Orthorhombic YSO from first principles

The starting structure is a calculated one from the Alexandria database (agm002176878).

We optimised the atoms and lattice with plane-wave HSE06 in our DFT code, keeping the symmetry. We then ran the hybrid HISS+SOC (our DFT code) on the result. For comparison we relaxed it with r2SCAN (our DFT code) and the machine-learned potential MACE-MPA-0.

Computing times, on virtual CPUs of a shared AMD EPYC server
Method | k-points | One run
HSE06 (our DFT code) | 5×5×5 | 82 s on 4 CPUs
r2SCAN (our DFT code) | 5×5×5 | 43 s on 1 CPU
SCAN+rVV10 (VASP) | 5×5×5 | not given
r2SCAN (our DFT code, second run) | 5×5×5 | 35 s on 1 CPU
HISS+SOC (our DFT code) | 3×3×3 | 4.1 min on 2 CPUs
MACE-MPA-0 | n/a | under 1 s on 1 CPU
One run is the wall time to compute the 12-atom cell from scratch, at fixed geometry with those k-points, plus any analysis of its bands, orbitals and charges, which differs between methods. Semilocal runs correct the energies, forces and stresses of HISS+SOC (our DFT code) for a coarse k-mesh, and a single run's time leaves them out.

The formation energy's elemental references include the S8 molecule. HISS is a doubly range-separated hybrid on PBE, with exact exchange only at middle range.

The crystal is orthorhombic (Cmce). Its primitive cell in POSCAR format:
YSO
1.0
6.2075 -2.8243 0
6.2075 2.8243 0
0 0 5.6407
O S Y
4 4 4
Direct
0.0075 0.4925 0.25
0.9925 0.5075 0.75
0.4925 0.0075 0.75
0.5075 0.9925 0.25
0.8701 0.1299 0.6305
0.1299 0.8701 0.3695
0.6299 0.3701 0.1305
0.3701 0.6299 0.8695
0.1647 0.1647 0
0.8353 0.8353 0
0.3353 0.3353 0.5
0.6647 0.6647 0.5

Y has 4 O at 2.23 to 2.29 Å.

Band gap (eV): HSE06 gives 2.16, r2SCAN gives 1.53, HISS+SOC gives 2.69
Formation energy (eV/atom): HSE06 gives −2.797, r2SCAN gives −2.918, MACE-MPA-0 gives −2.712
Volume per atom (Å³): HSE06 gives 16.48, r2SCAN gives 16.59, MACE-MPA-0 gives 17.20
Bulk modulus (GPa): MACE-MPA-0 gives 98
Harmonic-mean electron mass (m_e): HISS+SOC gives 0.526
Harmonic-mean hole mass (m_e): r2SCAN gives 0.60, HISS+SOC gives 0.55
Shear modulus (GPa): MACE-MPA-0 gives 50

In HSE06 the gap is indirect.

At 0 K, PBEsol in our DFT code finds no imaginary vibration at the zone centre.